Relaxed structures: ZrSe2

Sheets with different numbers of (0001) layers were taken from layered ZrSe2, stacked as in the bulk. Each sheet stands free in vacuum, and its atoms and in-plane lattice relaxed.

A sheet of ZrSe2 (P63/mmc), 1 layer, relaxed in PBE+D3(BJ) (VASP):
3
Lattice="3.6646 0 0 -1.8323 3.1736 0 0 0 16.3698" pbc="T T F"
Se 1.832 1.058 6.49
Zr 0 2.116 8.185
Se 1.832 1.058 9.879

A sheet of ZrSe2 (P63/mmc), 2 layers, relaxed in PBE+D3(BJ) (VASP):
6
Lattice="3.6619 0 0 -1.8309 3.1713 0 0 0 22.6709" pbc="T T F"
Se 1.831 1.057 6.443
Zr 0 2.114 8.137
Se 1.831 1.057 9.828
Se 0 2.114 12.843
Zr 1.831 1.057 14.533
Se 0 2.114 16.228

A sheet of ZrSe2 (P63/mmc), 3 layers, relaxed in PBE+D3(BJ) (VASP):
9
Lattice="3.6614 0 0 -1.8307 3.1709 0 0 0 28.972" pbc="T T F"
Se 1.831 1.057 6.411
Zr 0 2.114 8.105
Se 1.831 1.057 9.796
Se 0 2.114 12.797
Zr 1.831 1.057 14.486
Se 0 2.114 16.175
Se 1.831 1.057 19.176
Zr 0 2.114 20.867
Se 1.831 1.057 22.561

A sheet of ZrSe2 (P63/mmc), 5 layers, relaxed in PBE+D3(BJ) (VASP):
15
Lattice="3.6629 0 0 -1.8315 3.1722 0 0 0 41.5741" pbc="T T F"
Se 1.831 1.057 6.44
Zr 0 2.115 8.131
Se 1.831 1.057 9.822
Se 0 2.115 12.796
Zr 1.831 1.057 14.48
Se 0 2.115 16.168
Se 1.831 1.057 19.102
Zr 0 2.115 20.787
Se 1.831 1.057 22.472
Se 0 2.115 25.406
Zr 1.831 1.057 27.094
Se 0 2.115 28.778
Se 1.831 1.057 31.752
Zr 0 2.115 33.443
Se 1.831 1.057 35.135
